Relaxed structures: Sb6STe8

One point defect at a time was put into Sb6STe8: Te-on-Sb antisite (site 2 of 4); Te vacancy (site 1 of 5); Te vacancy (site 5 of 5). The perfect cell has 30 atoms. Its lattice was held, and the atoms relaxed.

Sb6STe8 (Cm), relaxed in r2SCAN+D3(BJ) (our DFT code):
{"group": "Cm", "cell": {"a": 7.333, "b": 12.708, "c": 10.568, "beta": 103.21}, "sites": [["S", "2a", 0.4363, 0, 0.3221], ["Sb", "2a", 0.0825, 0, 0.1992], ["Sb", "2a", 0.2723, 0, 0.8086], ["Sb", "4b", 0.0594, 0.3376, 0.1964], ["Sb", "4b", 0.2692, 0.334, 0.8079], ["Te", "2a", 0.171, 0.5, 0.0009], ["Te", "2a", 0.3788, 0.5, 0.6407], ["Te", "4b", 0.1652, 0.1699, 0.0059], ["Te", "4b", 0.3824, 0.1638, 0.6416], ["Te", "4b", 0.4534, 0.3327, 0.3624]]}

Sb6STe8 (Cm), relaxed in rVV10 (our DFT code):
{"group": "Cm", "cell": {"a": 7.518, "b": 13.032, "c": 10.501, "beta": 103.66}, "sites": [["S", "2a", 0.4403, 0, 0.3318], ["Sb", "2a", 0.0852, 0, 0.2044], ["Sb", "2a", 0.2698, 0, 0.8035], ["Sb", "4b", 0.0611, 0.3385, 0.202], ["Sb", "4b", 0.2679, 0.3335, 0.8021], ["Te", "2a", 0.172, 0.5, 0.0019], ["Te", "2a", 0.3751, 0.5, 0.6314], ["Te", "4b", 0.1646, 0.1703, 0.0061], ["Te", "4b", 0.3797, 0.1636, 0.6327], ["Te", "4b", 0.4555, 0.3331, 0.3707]]}

Sb6STe8 (Cm), relaxed in r2SCAN+D3(BJ)-ATM (our DFT code):
{"group": "Cm", "cell": {"a": 7.34, "b": 12.726, "c": 10.619, "beta": 103.13}, "sites": [["S", "2a", 0.0645, 0.5, 0.6797], ["Sb", "2a", 0.2272, 0.5, 0.1906], ["Sb", "2a", 0.4177, 0.5, 0.8016], ["Sb", "4b", 0.2305, 0.1659, 0.1911], ["Sb", "4b", 0.4409, 0.1626, 0.8045], ["Te", "2a", 0.1203, 0, 0.3575], ["Te", "2a", 0.3291, 0, 0.9991], ["Te", "4b", 0.0472, 0.1673, 0.6393], ["Te", "4b", 0.1171, 0.3361, 0.3566], ["Te", "4b", 0.3349, 0.3301, 0.9942]]}

Sb6STe8 (Cm), relaxed in LDA (CP2K):
{"group": "Cm", "cell": {"a": 7.322, "b": 12.689, "c": 10.163, "beta": 103.8}, "sites": [["S", "2a", 0.4442, 0, 0.3365], ["Sb", "2a", 0.0813, 0, 0.2028], ["Sb", "2a", 0.2676, 0, 0.8041], ["Sb", "4b", 0.0606, 0.3397, 0.2025], ["Sb", "4b", 0.2682, 0.3327, 0.8019], ["Te", "2a", 0.1737, 0.5, 0.0033], ["Te", "2a", 0.3744, 0.5, 0.6277], ["Te", "4b", 0.1652, 0.17, 0.0054], ["Te", "4b", 0.3786, 0.1638, 0.6289], ["Te", "4b", 0.4568, 0.3334, 0.3741]]}

A neutral Te-on-Sb antisite (site 2 of 4) in Sb6STe8 (Cm), 30-atom cell, relaxed in r2SCAN+D3(BJ) (our DFT code):
30
Lattice="-7.3331 0 -0.0106 -3.6665 6.3538 -0.0053 -2.4719 0 -20.5808" pbc="T T T"
Te -11.067 6.342 -20.533
Te -8.623 2.015 -18.701
Sb -4.943 0.015 -18.545
Sb -4.902 4.156 -18.511
Te -9.771 4.23 -16.91
Te -6.059 6.331 -16.871
Te -5.915 2.041 -16.727
Te -7.322 4.269 -14.058
Te -3.635 2.145 -14.04
S -7.318 0.016 -13.621
Sb -4.991 0.025 -12.351
Sb -8.523 2.086 -12.312
Sb -4.836 4.336 -12.348
Te -6.082 2.179 -10.35
Te -9.751 4.226 -10.377
Te -2.475 0.023 -10.338
Sb -3.685 2.139 -8.354
Sb -7.35 0.034 -8.331
Sb -7.341 4.254 -8.32
Te -4.878 0.031 -6.608
Te -8.575 2.11 -6.621
Te -4.898 4.283 -6.621
Te -6.269 2.125 -3.786
Te -9.835 4.235 -3.742
S -6.094 6.285 -3.336
Sb -7.305 4.266 -2.094
Sb -11.179 6.352 -2.123
Sb -3.663 2.106 -1.927
Te -1.329 2.146 -0.126
Te -4.892 4.151 -0.067

A neutral Te-on-Sb antisite (site 2 of 4) in Sb6STe8 (Cm), 30-atom cell, relaxed in rVV10 (our DFT code):
30
Lattice="-7.5184 0 -0.01 -3.7592 6.5159 -0.005 -2.5329 0 -20.4118" pbc="T T T"
Te -11.314 6.472 -20.403
Te -8.782 2.073 -18.416
Sb -8.799 6.483 -18.387
Sb -5.013 4.276 -18.35
Te -10.056 4.402 -16.654
Te -6.195 2.108 -16.569
Te -6.234 6.494 -16.629
Te -3.795 2.198 -14.039
Te -7.529 4.388 -14.041
S -7.533 0.032 -13.617
Sb -5.165 0.031 -12.311
Sb -8.754 2.116 -12.274
Sb -4.996 4.451 -12.308
Te -2.567 0.039 -10.267
Te -6.263 2.245 -10.29
Te -10.027 4.328 -10.301
Sb -7.56 0.021 -8.222
Sb -3.804 2.196 -8.219
Sb -7.561 4.349 -8.185
Te -5.028 0.03 -6.464
Te -8.802 2.161 -6.47
Te -5.055 4.404 -6.476
Te -6.294 2.144 -3.816
Te -10.021 4.32 -3.783
S -6.227 6.507 -3.368
Sb -7.442 4.39 -2.06
Sb -11.392 6.505 -2.123
Sb -3.689 2.102 -2.033
Te -8.768 2.204 -0.082
Te -4.983 4.268 -0.044

A neutral Te-on-Sb antisite (site 2 of 4) in Sb6STe8 (Cm), 30-atom cell, relaxed in LDA (CP2K):
30
Lattice="-7.3222 0 -0.0064 -3.6611 6.3443 -0.0032 -2.4578 0 -19.7414" pbc="T T T"
Te -11.03 6.326 -19.739
Te -8.547 2.084 -17.801
Sb -8.532 6.337 -17.782
Sb -4.896 4.184 -17.746
Te -9.781 4.258 -16.077
Te -6.038 2.048 -15.981
Te -6.09 6.291 -16.014
Te -3.686 2.128 -13.613
Te -7.327 4.256 -13.612
S -7.328 0.023 -13.215
Sb -5.005 0.017 -11.901
Sb -8.507 2.034 -11.878
Sb -4.855 4.32 -11.892
Te -9.76 4.204 -9.957
Te -2.499 0.016 -9.931
Te -6.092 2.174 -9.949
Sb -7.342 0.021 -7.955
Sb -3.689 2.142 -7.945
Sb -7.351 4.229 -7.921
Te -4.892 0.021 -6.221
Te -8.568 2.089 -6.215
Te -4.913 4.275 -6.229
Te -6.127 2.121 -3.728
Te -9.765 4.223 -3.689
S -2.424 0.007 -3.295
Sb -3.601 2.024 -1.976
Sb -7.265 4.281 -2.009
Sb -11.079 6.339 -2.011
Te -8.547 2.151 -0.068
Te -4.849 4.198 -0.045

A neutral Te vacancy (site 1 of 5) in Sb6STe8 (Cm), 30-atom cell, relaxed in r2SCAN+D3(BJ) (our DFT code):
29
Lattice="-7.3331 0 -0.0106 -3.6665 6.3538 -0.0053 -2.4719 0 -20.5808" pbc="T T T"
Te -10.973 2.166 -20.574
Te -7.351 0.015 -20.41
Sb -4.772 4.381 -18.532
Sb -5.084 0.338 -18.427
Sb -8.195 2.085 -18.389
Te -2.379 0.107 -16.887
Te -9.731 4.367 -16.904
Te -3.801 2.077 -14.114
Te -7.364 4.13 -14.108
S -11.038 6.33 -13.692
Sb -8.562 1.985 -12.423
Sb -4.938 4.195 -12.37
Sb -8.751 6.312 -12.439
Te -6.169 2.097 -10.457
Te -9.825 4.142 -10.402
Te -6.219 6.298 -10.361
Sb -3.709 2.063 -8.387
Sb -7.416 4.204 -8.379
Sb -11.1 6.277 -8.394
Te -8.648 2.03 -6.672
Te -4.963 4.212 -6.665
Te -8.619 6.3 -6.658
Te -6.164 2.129 -3.726
Te -9.757 4.283 -3.722
S -5.98 6.214 -3.35
Sb -7.467 0.026 -2.117
Sb -7.163 4.299 -2.095
Sb -3.515 2.315 -1.771
Te -4.837 4.211 -0.025

A neutral Te vacancy (site 1 of 5) in Sb6STe8 (Cm), 30-atom cell, relaxed in rVV10 (our DFT code):
29
Lattice="-7.5184 0 -0.01 -3.7592 6.5159 -0.005 -2.5329 0 -20.4118" pbc="T T T"
Te -11.244 2.208 -20.4
Te -7.555 0.003 -20.257
Sb -4.921 4.46 -18.372
Sb -5.184 0.325 -18.22
Sb -8.47 2.158 -18.2
Te -2.468 0.079 -16.672
Te -9.999 4.453 -16.69
Te -3.891 2.146 -14.08
Te -7.524 4.242 -14.072
S -11.314 6.482 -13.665
Sb -8.767 2.047 -12.368
Sb -8.958 6.481 -12.387
Sb -5.033 4.34 -12.322
Te -6.312 2.151 -10.358
Te -10.052 4.245 -10.311
Te -6.374 6.466 -10.264
Sb -11.361 6.457 -8.259
Sb -3.792 2.133 -8.244
Sb -7.584 4.311 -8.24
Te -8.848 2.078 -6.503
Te -5.081 4.327 -6.498
Te -8.82 6.468 -6.497
Te -6.289 2.179 -3.78
Te -10.013 4.373 -3.775
S -6.164 6.412 -3.393
Sb -7.665 0.028 -2.141
Sb -7.36 4.431 -2.128
Sb -3.625 2.337 -1.832
Te -4.97 4.305 -0.027

A neutral Te vacancy (site 1 of 5) in Sb6STe8 (Cm), 30-atom cell, relaxed in LDA (CP2K):
29
Lattice="-7.3222 0 -0.0064 -3.6611 6.3443 -0.0032 -2.4578 0 -19.7414" pbc="T T T"
Te -10.897 2.17 -19.728
Te -11.044 6.325 -19.702
Sb -8.475 2.153 -17.76
Sb -4.889 4.235 -17.798
Sb -4.991 0.253 -17.683
Te -2.448 0.047 -16.136
Te -9.787 4.324 -16.147
Te -3.718 2.09 -13.61
Te -7.299 4.158 -13.607
S -11.004 6.295 -13.217
Sb -8.517 1.995 -11.925
Sb -4.855 4.261 -11.896
Sb -8.655 6.306 -11.926
Te -6.102 2.097 -9.951
Te -9.752 4.143 -9.939
Te -6.169 6.305 -9.918
Sb -10.998 6.307 -7.966
Sb -3.674 2.089 -7.936
Sb -7.345 4.185 -7.937
Te -8.56 2.034 -6.215
Te -4.907 4.222 -6.216
Te -8.552 6.305 -6.215
Te -6.084 2.133 -3.696
Te -9.756 4.237 -3.677
S -6.052 6.324 -3.289
Sb -7.438 0.015 -2.032
Sb -7.23 4.353 -2.027
Sb -3.635 2.169 -1.845
Te -4.865 4.251 -0.036

A neutral Te vacancy (site 5 of 5) in Sb6STe8 (Cm), 30-atom cell, relaxed in r2SCAN+D3(BJ) (our DFT code):
29
Lattice="-7.3331 0 -0.0106 -3.6665 6.3538 -0.0053 -2.4719 0 -20.5808" pbc="T T T"
Sb -8.216 1.579 -18.711
Sb -11.882 4.775 -18.716
Sb -4.897 0 -18.357
Te -6.119 2.081 -16.892
Te -9.786 4.273 -16.897
Te -2.399 0 -16.815
Te -3.805 2.122 -14.036
Te -7.471 4.231 -14.041
S -7.46 0 -13.618
Sb -5.135 0 -12.363
Sb -8.646 2.048 -12.326
Sb -4.979 4.305 -12.321
Te -6.225 2.164 -10.368
Te -9.892 4.19 -10.373
Te -2.624 0 -10.333
Sb -7.489 0 -8.353
Sb -3.795 2.126 -8.32
Sb -7.462 4.228 -8.325
Te -5.033 0 -6.605
Te -8.693 2.074 -6.628
Te -5.026 4.28 -6.623
Te -6.14 2.252 -3.727
Te -9.807 4.102 -3.732
S -2.076 0 -3.339
Sb -7.338 0 -2.092
Sb -3.432 2.128 -1.939
Sb -7.098 4.225 -1.944
Te -8.423 2.222 -0.126
Te -4.756 4.132 -0.121

A neutral Te vacancy (site 5 of 5) in Sb6STe8 (Cm), 30-atom cell, relaxed in rVV10 (our DFT code):
29
Lattice="-7.5184 0 -0.01 -3.7592 6.5159 -0.005 -2.5329 0 -20.4118" pbc="T T T"
Sb -8.446 1.64 -18.526
Sb -12.205 4.876 -18.531
Sb -5.028 0 -18.167
Te -6.276 2.142 -16.688
Te -10.036 4.374 -16.693
Te -2.462 0 -16.595
Te -3.873 2.179 -14.006
Te -7.632 4.337 -14.011
S -7.63 0 -13.61
Sb -5.244 0 -12.315
Sb -8.831 2.087 -12.283
Sb -5.072 4.429 -12.278
Te -6.356 2.222 -10.284
Te -10.115 4.294 -10.289
Te -2.674 0 -10.248
Sb -7.651 0 -8.227
Sb -3.865 2.19 -8.19
Sb -7.624 4.326 -8.195
Te -5.127 0 -6.458
Te -8.892 2.123 -6.472
Te -5.133 4.393 -6.467
Te -6.289 2.255 -3.768
Te -10.048 4.261 -3.773
S -2.225 0 -3.399
Sb -7.628 0 -2.124
Sb -3.548 2.212 -1.971
Sb -7.307 4.304 -1.976
Te -8.664 2.289 -0.103
Te -4.905 4.227 -0.098

A neutral Te vacancy (site 5 of 5) in Sb6STe8 (Cm), 30-atom cell, relaxed in r2SCAN+D3(BJ)-ATM (our DFT code):
29
Lattice="-7.3398 0 -0.0125 -3.6699 6.363 -0.0062 -2.4792 0 -20.6874" pbc="T T T"
Sb -8.227 1.58 -18.808
Sb -11.896 4.783 -18.815
Sb -4.905 0 -18.452
Te -6.13 2.081 -16.989
Te -9.8 4.282 -16.995
Te -2.407 0 -16.911
Te -3.814 2.125 -14.091
Te -7.484 4.238 -14.098
S -7.471 0 -13.671
Sb -5.146 0 -12.42
Sb -8.66 2.053 -12.382
Sb -4.99 4.31 -12.376
Te -2.63 0 -10.386
Te -6.236 2.167 -10.423
Te -9.906 4.196 -10.429
Sb -7.501 0 -8.405
Sb -3.803 2.128 -8.374
Sb -7.473 4.235 -8.38
Te -5.042 0 -6.661
Te -8.705 2.079 -6.682
Te -5.035 4.284 -6.676
Te -6.142 2.252 -3.739
Te -9.812 4.111 -3.745
S -2.074 0 -3.345
Sb -7.342 0 -2.104
Sb -7.097 4.225 -1.954
Sb -3.427 2.138 -1.948
Te -8.428 2.228 -0.133
Te -4.758 4.135 -0.126

A neutral Te vacancy (site 5 of 5) in Sb6STe8 (Cm), 30-atom cell, relaxed in LDA (CP2K):
29
Lattice="-7.3222 0 -0.0064 -3.6611 6.3443 -0.0032 -2.4578 0 -19.7414" pbc="T T T"
Sb -8.26 1.66 -17.909
Sb -11.921 4.685 -17.913
Sb -4.919 0 -17.622
Te -6.089 2.119 -16.124
Te -9.75 4.225 -16.127
Te -2.41 0 -16.035
Te -3.745 2.119 -13.581
Te -7.406 4.225 -13.585
S -7.418 0 -13.233
Sb -5.07 0 -11.896
Sb -8.574 2.019 -11.891
Sb -4.913 4.325 -11.888
Te -2.591 0 -9.921
Te -6.168 2.159 -9.943
Te -9.829 4.186 -9.946
Sb -7.424 0 -7.97
Sb -3.745 2.14 -7.916
Sb -7.406 4.204 -7.919
Te -4.983 0 -6.214
Te -8.639 2.066 -6.218
Te -4.978 4.279 -6.215
Te -6.135 2.209 -3.652
Te -9.796 4.135 -3.655
S -2.191 0 -3.311
Sb -7.437 0 -2.01
Sb -3.495 2.117 -1.897
Sb -7.156 4.227 -1.9
Te -8.448 2.205 -0.069
Te -4.787 4.14 -0.066
